Relaxed structures: Cd4ZnSeTe4

Films of Cd4ZnSeTe4 with (100) faces were cut to different thicknesses. Each has the bulk's composition, and bare surfaces. Indices refer to the conventional cell of the ordered crystal (I-4m2). The in-plane lattice was held at the bulk's, and all atoms relaxed.

The (100) surface of Cd4ZnSeTe4 (I-4m2), 4.5 Å film, relaxed in HSE06:
20
Lattice="4.5234 0 0 0 31.9835 0 0 0 15.2378" pbc="T T F"
Te 0 4.506 6.199
Te 0 11.04 6.16
Te 0 17.167 6.227
Te 0 30.332 6.22
Se 0 23.739 6.514
Cd 2.262 9.813 7.195
Zn 2.262 16.19 7.218
Cd 2.262 3.321 7.283
Cd 2.262 29.118 7.282
Cd 2.262 22.688 7.362
Cd 0 6.697 7.876
Zn 0 0.198 8.019
Cd 0 13.126 7.956
Cd 0 19.313 7.955
Cd 0 25.805 8.043
Se 2.262 7.748 8.723
Te 2.262 1.175 9.011
Te 2.262 14.34 9.018
Te 2.262 20.498 9.038
Te 2.262 27.031 9.077

The (100) surface of Cd4ZnSeTe4 (I-4m2), 4.5 Å film, relaxed in PBEsol:
20
Lattice="4.475 0 0 0 31.5776 0 0 0 15.2378" pbc="T T F"
Te 0 4.421 6.204
Te 0 10.916 6.173
Te 0 16.927 6.198
Te 0 29.975 6.203
Se 0 23.431 6.505
Cd 2.238 9.697 7.218
Zn 2.238 15.986 7.217
Cd 2.238 3.259 7.314
Cd 2.238 28.773 7.28
Cd 2.238 22.395 7.383
Cd 0 6.606 7.855
Cd 0 19.048 7.923
Zn 0 0.197 8.021
Cd 0 12.985 7.958
Cd 0 25.486 8.02
Se 2.238 7.643 8.733
Te 2.238 1.139 9.04
Te 2.238 14.186 9.035
Te 2.238 20.21 9.034
Te 2.238 26.705 9.065

The (100) surface of Cd4ZnSeTe4 (I-4m2), 4.5 Å film, relaxed in r2SCAN:
20
Lattice="4.5145 0 0 0 31.9314 0 0 0 15.2378" pbc="T T F"
Te 0 4.478 6.202
Te 0 11.032 6.167
Te 0 17.112 6.211
Te 0 30.306 6.208
Se 0 23.693 6.511
Cd 2.257 9.809 7.218
Zn 2.257 16.162 7.219
Cd 2.257 3.302 7.307
Cd 2.257 29.096 7.286
Cd 2.257 22.65 7.377
Cd 0 6.685 7.861
Cd 0 19.267 7.931
Zn 0 0.197 8.019
Cd 0 13.13 7.951
Cd 0 25.774 8.02
Se 2.257 7.728 8.727
Te 2.257 1.146 9.026
Te 2.257 14.341 9.03
Te 2.257 20.444 9.036
Te 2.257 26.998 9.071

The (100) surface of Cd4ZnSeTe4 (I-4m2), 6.7 Å film, relaxed in HSE06:
30
Lattice="4.5234 0 0 0 31.9835 0 0 0 17.4755" pbc="T T F"
Te 0 4.925 6.228
Te 0 11.114 6.252
Te 0 17.356 6.289
Se 0 23.909 6.425
Te 0 30.594 6.374
Cd 2.262 3.497 6.906
Cd 2.262 22.686 6.916
Cd 2.262 9.706 6.96
Zn 2.262 16.184 6.962
Cd 2.262 29.126 6.952
Te 2.262 1.383 8.738
Cd 0 6.256 8.738
Se 2.262 7.782 8.738
Cd 0 12.492 8.738
Te 2.262 14.258 8.738
Cd 0 18.797 8.738
Te 2.262 20.551 8.738
Cd 0 25.225 8.738
Te 2.262 26.975 8.738
Zn 0 31.829 8.738
Cd 2.262 9.706 10.516
Zn 2.262 16.184 10.514
Cd 2.262 29.126 10.523
Cd 2.262 3.497 10.569
Cd 2.262 22.686 10.559
Se 0 23.909 11.05
Te 0 30.594 11.102
Te 0 4.925 11.247
Te 0 11.114 11.224
Te 0 17.356 11.187

The (100) surface of Cd4ZnSeTe4 (I-4m2), 6.7 Å film, relaxed in PBEsol:
30
Lattice="4.475 0 0 0 31.5776 0 0 0 17.4755" pbc="T T F"
Te 0 4.877 6.236
Te 0 10.991 6.259
Te 0 17.135 6.295
Se 0 23.612 6.422
Te 0 30.221 6.39
Cd 2.238 3.471 6.964
Cd 2.238 9.604 7.013
Zn 2.238 15.991 7.006
Cd 2.238 22.404 6.971
Cd 2.238 28.767 7.012
Te 2.238 1.343 8.738
Cd 0 6.152 8.738
Se 2.238 7.663 8.738
Cd 0 12.316 8.738
Te 2.238 14.064 8.738
Cd 0 18.521 8.738
Te 2.238 20.258 8.738
Cd 0 24.87 8.738
Te 2.238 26.602 8.738
Zn 0 31.411 8.738
Cd 2.238 3.471 10.512
Cd 2.238 9.604 10.462
Zn 2.238 15.991 10.469
Cd 2.238 22.404 10.504
Cd 2.238 28.767 10.463
Se 0 23.612 11.053
Te 0 30.221 11.085
Te 0 4.877 11.24
Te 0 10.991 11.216
Te 0 17.135 11.181

The (100) surface of Cd4ZnSeTe4 (I-4m2), 6.7 Å film, relaxed in r2SCAN:
30
Lattice="4.5145 0 0 0 31.9314 0 0 0 17.4755" pbc="T T F"
Te 0 4.927 6.22
Te 0 11.103 6.246
Te 0 17.309 6.283
Se 0 23.866 6.419
Te 0 30.559 6.382
Cd 2.257 3.507 6.932
Cd 2.257 22.651 6.942
Cd 2.257 9.702 6.983
Zn 2.257 16.164 6.983
Cd 2.257 29.093 6.986
Te 2.257 1.374 8.738
Cd 0 6.233 8.738
Se 2.257 7.76 8.738
Cd 0 12.464 8.738
Te 2.257 14.238 8.738
Cd 0 18.734 8.738
Te 2.257 20.496 8.738
Cd 0 25.162 8.738
Te 2.257 26.917 8.738
Zn 0 31.778 8.738
Cd 2.257 3.507 10.544
Cd 2.257 9.702 10.492
Zn 2.257 16.164 10.492
Cd 2.257 22.651 10.533
Cd 2.257 29.093 10.49
Se 0 23.866 11.057
Te 0 30.559 11.094
Te 0 11.103 11.23
Te 0 17.309 11.193
Te 0 4.927 11.256

The (100) surface of Cd4ZnSeTe4 (I-4m2), 9.0 Å film, relaxed in HSE06:
40
Lattice="4.5234 0 0 0 31.9835 0 0 0 19.7133" pbc="T T F"
Te 0 4.949 6.237
Te 0 17.291 6.227
Te 0 11.056 6.306
Se 0 23.917 6.251
Te 0 30.598 6.258
Cd 2.262 22.761 6.886
Cd 2.262 3.573 7.049
Cd 2.262 29.197 7.003
Zn 2.262 16.222 7.069
Cd 2.262 9.765 7.247
Cd 0 18.948 8.495
Cd 0 25.335 8.46
Zn 0 31.903 8.539
Cd 0 12.674 8.588
Cd 0 6.356 8.66
Te 2.262 20.653 8.705
Te 2.262 27.028 8.726
Te 2.262 1.4 8.782
Te 2.262 14.378 8.917
Se 2.262 7.825 8.986
Se 0 23.817 10.727
Te 0 30.369 10.796
Te 0 17.392 10.932
Te 0 4.661 11.009
Te 0 11.036 10.987
Cd 2.262 22.348 11.053
Cd 2.262 28.666 11.125
Cd 2.262 2.956 11.218
Zn 2.262 15.912 11.174
Cd 2.262 9.343 11.253
Cd 0 25.756 12.466
Zn 0 0.231 12.645
Cd 0 13.205 12.71
Cd 0 19.564 12.664
Cd 0 6.769 12.827
Te 2.262 27.048 13.407
Te 2.262 1.299 13.486
Se 2.262 7.925 13.462
Te 2.262 14.606 13.455
Te 2.262 20.94 13.476

The (100) surface of Cd4ZnSeTe4 (I-4m2), 9.0 Å film, relaxed in PBEsol:
40
Lattice="4.475 0 0 0 31.5776 0 0 0 19.7133" pbc="T T F"
Te 0 4.878 6.233
Te 0 17.087 6.25
Te 0 10.93 6.31
Se 0 23.626 6.279
Te 0 30.205 6.289
Cd 2.238 22.493 6.974
Cd 2.238 3.534 7.101
Zn 2.238 16.048 7.119
Cd 2.238 28.83 7.085
Cd 2.238 9.668 7.295
Cd 0 18.693 8.523
Cd 0 24.995 8.494
Cd 0 6.258 8.641
Cd 0 12.517 8.582
Zn 0 31.484 8.552
Te 2.238 20.38 8.749
Te 2.238 1.36 8.793
Te 2.238 26.669 8.778
Te 2.238 14.201 8.93
Se 2.238 7.708 8.98
Se 0 23.496 10.733
Te 0 29.99 10.784
Te 0 10.88 10.935
Te 0 17.149 10.92
Te 0 4.591 10.964
Cd 2.238 22.047 11.072
Cd 2.238 28.306 11.131
Cd 2.238 2.904 11.19
Cd 2.238 9.206 11.22
Zn 2.238 15.695 11.161
Cd 0 25.457 12.418
Zn 0 0.259 12.594
Cd 0 13.041 12.628
Cd 0 19.323 12.612
Cd 0 6.704 12.739
Se 2.238 7.837 13.434
Te 2.238 14.416 13.424
Te 2.238 26.719 13.403
Te 2.238 1.299 13.463
Te 2.238 20.667 13.481

The (100) surface of Cd4ZnSeTe4 (I-4m2), 9.0 Å film, relaxed in r2SCAN:
40
Lattice="4.5145 0 0 0 31.9314 0 0 0 19.7133" pbc="T T F"
Te 0 4.943 6.216
Te 0 17.25 6.231
Te 0 11.042 6.293
Se 0 23.88 6.255
Te 0 30.554 6.269
Cd 2.257 22.739 6.929
Cd 2.257 29.164 7.049
Cd 2.257 3.581 7.069
Zn 2.257 16.21 7.092
Cd 2.257 9.765 7.27
Cd 0 18.898 8.506
Cd 0 25.281 8.471
Zn 0 31.847 8.541
Cd 0 6.335 8.645
Cd 0 12.656 8.576
Te 2.257 20.609 8.721
Te 2.257 26.975 8.747
Te 2.257 1.385 8.774
Te 2.257 14.364 8.922
Se 2.257 7.801 8.981
Se 0 23.766 10.732
Te 0 30.329 10.791
Te 0 17.351 10.939
Te 0 4.644 10.993
Te 0 11.01 10.966
Cd 2.257 22.3 11.068
Cd 2.257 28.621 11.137
Cd 2.257 2.933 11.208
Cd 2.257 9.315 11.242
Zn 2.257 15.882 11.172
Cd 0 25.731 12.443
Zn 0 0.244 12.621
Cd 0 19.547 12.644
Cd 0 13.198 12.664
Cd 0 6.773 12.785
Te 2.257 14.588 13.444
Te 2.257 27.008 13.42
Te 2.257 1.285 13.482
Se 2.257 7.915 13.458
Te 2.257 20.909 13.497
